Relaxed structures: CuSi2P3

In CuSi2P3, one P atom in 18 (site 3 of 3) was replaced by S or Ge. All runs used one cell of 36 atoms, in which the atoms and the lattice relaxed.

CuSi2P3 (Cc), relaxed in r2SCAN:
{"group": "Cc", "cell": {"a": 6.383, "b": 11.104, "c": 6.389, "beta": 109.08}, "sites": [["Cu", "4a", 0.0004, 0.0859, 0.0003], ["P", "4a", 0.3737, 0.0817, 0.1262], ["P", "4a", 0.3759, 0.2473, 0.6233], ["P", "4a", 0.3829, 0.4168, 0.1274], ["Si", "4a", 0.0171, 0.4176, 0.0045], ["Si", "4a", 0.495, 0.2509, 0.0032]]}

CuSi2P3 (Cc), relaxed in PBEsol:
{"group": "Cc", "cell": {"a": 6.364, "b": 11.066, "c": 6.373, "beta": 109.12}, "sites": [["Cu", "4a", 0.4997, 0.4133, 0.4995], ["P", "4a", 0.3715, 0.0819, 0.1259], ["P", "4a", 0.3763, 0.2475, 0.6229], ["P", "4a", 0.385, 0.4185, 0.1286], ["Si", "4a", 0.0176, 0.4181, 0.0046], ["Si", "4a", 0.4948, 0.2512, 0.0034]]}

CuSi2P3 (Cc), relaxed in r2SCAN+rVV10+SOC:
{"group": "Cc", "cell": {"a": 6.37, "b": 11.079, "c": 6.375, "beta": 109.09}, "sites": [["Cu", "4a", 0.0004, 0.0861, 0.0003], ["P", "4a", 0.3734, 0.0817, 0.1262], ["P", "4a", 0.3759, 0.2473, 0.6232], ["P", "4a", 0.3832, 0.4172, 0.1276], ["Si", "4a", 0.0171, 0.4177, 0.0045], ["Si", "4a", 0.495, 0.2511, 0.0032]]}

CuSi2P3 (Cc), relaxed in HSE06:
{"group": "Cc", "cell": {"a": 6.392, "b": 11.134, "c": 6.39, "beta": 108.96}, "sites": [["Cu", "4a", 0.4995, 0.4144, 0.4987], ["P", "4a", 0.1186, 0.0852, 0.374], ["P", "4a", 0.1236, 0.4189, 0.3731], ["P", "4a", 0.1255, 0.2541, 0.8763], ["Si", "4a", 0.0055, 0.25, 0.4972], ["Si", "4a", 0.4824, 0.0827, 0.4958]]}

S substituting for P (site 3 of 3) in CuSi2P3 (Cc), 1 in 18, relaxed in r2SCAN:
36
Lattice="1.1128 -5.5558 6.0579 1.12 5.5499 6.0512 -8.4357 -0.0092 6.0338" pbc="T T T"
Cu -1.055 -0.963 3.014
P -2.044 0.915 3.797
Cu -2.069 0.947 6.045
Si -2.114 -2.774 6.069
Si -5.149 -0.923 6.064
Si 1.076 2.782 6.067
P 0.057 -2.766 6.807
P -3.078 -0.927 6.819
P -6.319 0.906 6.795
P 0.044 0.903 6.815
P -3.112 2.798 6.799
P 0.119 4.624 6.823
Si -6.307 -2.866 9.045
Si -6.145 1.009 9.046
Si -3.009 -4.648 9.099
Si 0.026 -2.793 9.1
Cu -3.105 -0.962 9.069
Si 0.168 0.905 9.103
Si -3.133 2.768 9.085
P -4.158 -2.808 9.813
S -7.265 -0.927 9.846
P -4.103 0.919 9.844
P -7.35 2.747 9.81
P -0.956 2.741 9.836
P -4.176 4.636 9.831
P -0.991 -0.917 9.851
Cu -7.321 -4.616 12.092
Si -4.166 -2.78 12.113
Si -0.853 -0.928 12.138
Cu -4.129 0.954 12.094
Si -7.23 -0.944 12.202
P -5.139 -0.928 12.844
P -5.186 2.801 12.832
P -2.016 0.898 12.87
Cu -5.178 -0.97 15.101
P -6.193 0.902 15.895

S substituting for P (site 3 of 3) in CuSi2P3 (Cc), 1 in 18, relaxed in PBEsol:
36
Lattice="1.1068 -5.5352 6.0353 1.1126 5.5306 6.03 -8.4115 -0.0074 6.0169" pbc="T T T"
Cu -1.018 -0.966 3.015
P -2.026 0.891 3.788
Cu 1.103 -4.584 6.031
Si -2.114 -2.76 6.048
Si -5.131 -0.912 6.044
Cu -2.07 0.953 6.017
Si 1.065 2.777 6.048
P 0.056 -2.76 6.776
P -3.06 -0.903 6.805
P -6.319 0.901 6.772
P 0.024 0.904 6.786
P -3.103 2.784 6.772
P 0.124 4.626 6.815
Si -6.295 -2.856 9.017
Cu -3.102 -0.965 9.036
Si -6.13 1.001 9.023
Si -3 -4.636 9.068
Si 0.016 -2.783 9.067
Si 0.163 0.899 9.07
Si -3.13 2.758 9.055
P -4.145 -2.794 9.78
S -7.257 -0.92 9.814
P -1.007 -0.912 9.817
P -4.083 0.898 9.82
P -7.333 2.745 9.778
P -0.953 2.74 9.796
P -4.184 4.62 9.795
Cu -4.124 0.962 12.05
Si -4.163 -2.768 12.075
Si -0.852 -0.918 12.099
Si -7.21 -0.931 12.158
P -5.117 -0.904 12.806
P -2.03 0.898 12.823
P -5.173 2.791 12.784
Cu -5.174 -0.973 15.043
P -6.173 0.879 15.85

S substituting for P (site 3 of 3) in CuSi2P3 (Cc), 1 in 18, relaxed in r2SCAN+rVV10+SOC:
36
Lattice="1.1095 -5.5415 6.0409 1.1163 5.5371 6.0356 -8.4178 -0.0081 6.0191" pbc="T T T"
Cu -1.043 -0.961 3.011
P -2.037 0.909 3.788
Cu 1.111 -4.593 6.042
Si -5.138 -0.918 6.048
Cu -2.066 0.948 6.029
Si -2.111 -2.765 6.052
Si 1.072 2.778 6.051
P 0.057 -2.758 6.785
P -3.07 -0.92 6.804
P -6.31 0.903 6.778
P 0.04 0.903 6.795
P -3.106 2.791 6.78
P 0.119 4.618 6.809
Si -6.295 -2.859 9.022
Cu -3.1 -0.96 9.046
Si -6.134 1.005 9.026
Si -3.003 -4.637 9.074
Si 0.024 -2.785 9.074
Si 0.165 0.903 9.078
Si -3.128 2.761 9.061
P -4.15 -2.8 9.788
S -7.253 -0.923 9.821
P -0.993 -0.914 9.825
P -4.094 0.913 9.821
P -7.336 2.742 9.785
P -0.955 2.737 9.808
P -4.171 4.626 9.805
Si -4.16 -2.772 12.082
Si -0.852 -0.923 12.107
Cu -4.122 0.956 12.063
Si -7.215 -0.937 12.167
P -5.128 -0.92 12.811
P -2.016 0.899 12.836
P -5.177 2.797 12.798
Cu -5.169 -0.967 15.061
P -6.181 0.898 15.855

S substituting for P (site 3 of 3) in CuSi2P3 (Cc), 1 in 18, relaxed in HSE06:
36
Lattice="1.1316 -5.561 6.0687 1.1397 5.5605 6.0668 -8.4318 -0.0073 6.0194" pbc="T T T"
Cu -1.052 -0.958 3.022
P -2.046 0.945 3.789
Si -2.101 -2.788 6.066
Si -5.131 -0.926 6.055
Cu -2.056 0.947 6.054
Si 1.095 2.777 6.077
P 0.065 -2.755 6.817
P -3.07 -0.951 6.814
P -6.295 0.897 6.796
P 0.075 0.902 6.832
P -3.11 2.818 6.805
P 0.128 4.609 6.828
Si -6.286 -2.847 9.033
Si -6.122 1.008 9.045
Si -2.985 -4.645 9.102
Si 0.056 -2.781 9.106
Cu -3.08 -0.955 9.081
Si 0.198 0.916 9.117
Si -3.113 2.788 9.086
P -4.146 -2.821 9.824
S -7.226 -0.914 9.849
P -4.087 0.947 9.843
P -7.345 2.733 9.811
P -4.14 4.656 9.842
P -0.947 -0.907 9.869
P -0.944 2.733 9.854
Cu -7.295 -4.625 12.094
Si -4.14 -2.791 12.12
Cu -4.1 0.955 12.11
Si -7.204 -0.943 12.195
Si -0.816 -0.929 12.153
P -5.121 -0.948 12.844
P -5.169 2.826 12.841
P -1.968 0.896 12.892
Cu -5.144 -0.959 15.119
P -6.166 0.943 15.896

Ge substituting for P (site 3 of 3) in CuSi2P3 (Cc), 1 in 18, relaxed in r2SCAN:
36
Lattice="1.0785 -5.5837 6.04 1.0849 5.5788 6.0343 -8.5248 -0.0079 6.0811" pbc="T T T"
Cu -1.231 -0.963 2.969
P -2.077 0.927 3.825
Si -2.15 -2.778 6.099
Si -5.233 -0.927 6.105
Cu -2.113 0.955 6.077
Si 1.067 2.787 6.055
P 0.032 -2.774 6.822
P -3.138 -0.925 6.826
P -6.373 0.936 6.81
P 0.011 0.923 6.842
P -3.164 2.823 6.803
P 0.092 4.659 6.781
Si -3.079 -4.666 9.124
Si -6.424 -2.829 9.101
Si -0.009 -2.812 9.107
Cu -3.181 -0.958 9.081
Si -6.298 0.928 9.101
Si 0.126 0.918 9.119
Si -3.209 2.764 9.106
P -4.235 -2.829 9.805
Ge -7.55 -0.92 9.829
P -1.054 -0.921 9.829
P -4.204 0.924 9.825
P -1.039 2.743 9.836
P -7.423 2.777 9.838
P -4.231 4.657 9.844
Cu -7.433 -4.629 12.109
Si -4.269 -2.775 12.103
Si -0.933 -0.923 12.123
Cu -4.22 0.918 12.085
Si -7.379 -0.925 12.187
P -5.269 2.781 12.828
P -5.258 -0.933 12.879
P -2.098 0.907 12.861
Cu -5.277 -0.969 15.137
P -6.299 0.889 15.884

Ge substituting for P (site 3 of 3) in CuSi2P3 (Cc), 1 in 18, relaxed in PBEsol:
36
Lattice="1.0708 -5.5576 6.0242 1.0813 5.5603 6.0248 -8.4964 -0.0076 6.0713" pbc="T T T"
Cu -1.255 -0.968 2.944
P -2.056 0.907 3.834
Si 1.063 2.781 6.043
Si -2.144 -2.761 6.089
Si -5.214 -0.917 6.095
Cu -2.109 0.965 6.067
P 0.036 -2.762 6.806
P -3.118 -0.9 6.82
P -6.363 0.937 6.796
P -0.003 0.925 6.832
P -3.15 2.812 6.793
P 0.103 4.663 6.77
Si -3.066 -4.65 9.103
Si -6.411 -2.817 9.083
Si -0.012 -2.798 9.089
Cu -3.176 -0.959 9.054
Si -6.276 0.921 9.082
Si 0.131 0.911 9.105
Si -3.203 2.752 9.093
P -4.221 -2.808 9.778
Ge -7.559 -0.911 9.806
P -1.07 -0.914 9.805
P -4.184 0.902 9.817
P -1.033 2.737 9.819
P -7.391 2.774 9.819
P -4.229 4.641 9.828
Cu -7.412 -4.593 12.082
Si -4.258 -2.753 12.074
Si -0.93 -0.909 12.096
Cu -4.208 0.928 12.058
Si -7.353 -0.91 12.163
P -2.106 0.911 12.835
P -5.247 2.769 12.805
P -5.233 -0.907 12.862
Cu -5.26 -0.967 15.098
P -6.266 0.872 15.867

Ge substituting for P (site 3 of 3) in CuSi2P3 (Cc), 1 in 18, relaxed in r2SCAN+rVV10+SOC:
36
Lattice="1.0736 -5.5692 6.0239 1.0805 5.5655 6.0192 -8.5088 -0.0078 6.0691" pbc="T T T"
Cu -1.234 -0.963 2.961
P -2.07 0.921 3.819
Si 1.063 2.782 6.039
Si -2.148 -2.77 6.084
Si -5.225 -0.923 6.092
Cu -2.112 0.956 6.064
P 0.03 -2.766 6.804
P -3.132 -0.918 6.811
P -6.363 0.935 6.794
P 0.006 0.922 6.825
P -3.159 2.817 6.788
P 0.093 4.652 6.765
Si -3.075 -4.655 9.103
Si -6.414 -2.822 9.081
Si -0.012 -2.806 9.084
Cu -3.177 -0.957 9.058
Si -6.289 0.924 9.08
Si 0.123 0.914 9.097
Si -3.207 2.756 9.085
P -4.229 -2.82 9.78
Ge -7.542 -0.918 9.805
P -1.057 -0.918 9.804
P -4.197 0.917 9.804
P -1.041 2.736 9.812
P -7.409 2.772 9.815
P -4.228 4.645 9.821
Cu -7.422 -4.614 12.081
Si -4.265 -2.765 12.073
Si -0.935 -0.919 12.094
Cu -4.215 0.918 12.057
Si -7.369 -0.92 12.157
P -5.251 -0.926 12.849
P -2.1 0.906 12.83
P -5.262 2.774 12.798
Cu -5.27 -0.968 15.1
P -6.288 0.883 15.849

Ge substituting for P (site 3 of 3) in CuSi2P3 (Cc), 1 in 18, relaxed in HSE06:
36
Lattice="1.0796 -5.5965 6.0454 1.0889 5.5969 6.044 -8.5292 -0.0078 6.0859" pbc="T T T"
Cu -1.246 -0.969 2.972
P -2.074 0.948 3.828
Si -2.155 -2.793 6.106
Si -5.235 -0.929 6.109
Cu -2.116 0.961 6.095
Si 1.07 2.787 6.06
P 0.02 -2.763 6.837
P -3.144 -0.945 6.823
P -6.358 0.938 6.819
P -3.174 2.854 6.815
P 0.098 4.654 6.782
P 0.027 0.926 6.86
Si -3.072 -4.678 9.132
Si -6.432 -2.834 9.102
Si -0.009 -2.808 9.118
Cu -3.183 -0.956 9.093
Si -6.297 0.942 9.104
Si 0.135 0.923 9.133
Si -3.21 2.785 9.114
P -4.243 -2.851 9.812
Ge -7.546 -0.913 9.84
P -1.037 -0.915 9.848
P -4.207 0.949 9.827
P -1.043 2.734 9.857
P -7.434 2.776 9.851
P -4.214 4.678 9.86
Cu -7.437 -4.635 12.125
Si -4.272 -2.786 12.107
Si -0.925 -0.922 12.139
Cu -4.219 0.923 12.103
Si -7.389 -0.926 12.203
P -5.276 2.807 12.843
P -5.266 -0.953 12.873
P -2.078 0.908 12.884
Cu -5.276 -0.967 15.149
P -6.299 0.908 15.894
